Trigonal Ba4As2BrI from first principles

Ba4As2BrI was derived from Sr4N2BrI (R-3m) by replacing N by As, then replacing Sr by Ba.

The geometry is from r2SCAN (our DFT code, 500 eV cutoff) under symmetry constraints. Single-point runs followed with the hybrid HSE06 (our DFT code) and the hybrid r2SCAN0+SOC (our DFT code). Values from PBEsol (our DFT code) follow a separate relaxation.

Computing times, on virtual CPUs of a shared AMD EPYC server
Method | k-points | One run
r2SCAN (our DFT code) | 7×7×7 | 1.8 min on 1 CPU
PBEsol (our DFT code) | 7×7×7 | 64 s on 1 CPU
LAK (VASP) | 7×7×7 | not given
mBEEF (VASP) | 7×7×7 | not given
HSE06 (our DFT code) | 4×4×4 | 54 s on 2 CPUs
r2SCAN0+SOC (our DFT code) | 4×4×4 | 6.6 min on 12 CPUs
One run is the wall time to compute the 8-atom cell from scratch, at fixed geometry with those k-points, plus any analysis of its bands, orbitals and charges, which differs between methods.

The formation energy's elemental references include the Br2 molecule and the I2 molecule. r2SCAN0 is a global hybrid on r2SCAN. r2SCAN0 typically makes a semiconductor's gap 0.7 eV too wide.

data_Ba4As2BrI
_symmetry_space_group_name_H-M 'R-3m'
_symmetry_Int_Tables_number 166
_cell_length_a 4.814
_cell_length_b 4.814
_cell_length_c 48.547
_cell_angle_alpha 90
_cell_angle_beta 90
_cell_angle_gamma 120
loop_
_atom_site_label
_atom_site_fract_x
_atom_site_fract_y
_atom_site_fract_z
As1 0 0 0.2472
Br1 0 0 0.5
Ba1 0 0 0.1213
Ba2 0 0 0.3844
I1 0 0 0

At 0 K, r2SCAN finds no imaginary vibration at the zone centre.

Property | Method and value
Band gap (eV) | r2SCAN gives 1.49, HSE06 gives 1.87, PBEsol gives 1.05, r2SCAN0+SOC gives 2.64
Formation energy (eV/atom) | r2SCAN gives −1.883, PBEsol gives −1.622
Volume per atom (Å³) | r2SCAN gives 40.60, PBEsol gives 38.61
Mean static permittivity | r2SCAN gives 12.6
Bulk modulus (GPa) | PBEsol gives 27
Harmonic-mean electron mass (m_e) | r2SCAN gives 0.461, PBEsol gives 0.423
Long-wavelength refractive index | r2SCAN gives 2.31
Shear modulus (GPa) | PBEsol gives 15
Debye temperature from elasticity (K) | PBEsol gives 172
Highest TO phonon at Γ (cm⁻¹) | r2SCAN gives 165, PBEsol gives 163

In r2SCAN the gap is direct; the valence edge is mainly As p; the conduction edge is mainly Ba d.